Relaxed structures: Fe4Co

Biaxial strain was applied to Fe4Co in the (0001) plane. Positive strain is tensile. Indices refer to the conventional cell of the ordered crystal (R-3m). On the cubic axes of the simpler crystal in which Fe and Co aren't told apart, (0001) is of the type {111}. The atoms and the rest of the lattice relaxed, so that the only stress is the imposed one.

Fe4Co (R-3m), -1.2% biaxial strain in the (0001) plane, relaxed in PBEsol (VASP) (doubtful):
{"group": "R-3m", "cell": {"a": 2.376, "c": 29.636}, "sites": [["Co", "3a", 0, 0, 0], ["Fe", "6c", 0, 0, 0.2002], ["Fe", "6c", 0, 0, 0.4006]]}

Fe4Co (R-3m), -2.4% biaxial strain in the (0001) plane, relaxed in PBEsol (VASP) (doubtful):
{"group": "R-3m", "cell": {"a": 2.347, "c": 29.796}, "sites": [["Co", "3a", 0, 0, 0], ["Fe", "6c", 0, 0, 0.2002], ["Fe", "6c", 0, 0, 0.4006]]}

Fe4Co (R-3m), -3.6% biaxial strain in the (0001) plane, relaxed in PBEsol (VASP) (doubtful):
{"group": "R-3m", "cell": {"a": 2.318, "c": 29.961}, "sites": [["Co", "3a", 0, 0, 0], ["Fe", "6c", 0, 0, 0.2001], ["Fe", "6c", 0, 0, 0.4005]]}

Fe4Co (R-3m), -3.6% biaxial strain in the (0001) plane, other dimensions held, relaxed in PBEsol (VASP) (doubtful):
{"group": "R-3m", "cell": {"a": 2.318, "c": 29.48}, "sites": [["Co", "3a", 0, 0, 0], ["Fe", "6c", 0, 0, 0.2001], ["Fe", "6c", 0, 0, 0.4005]]}
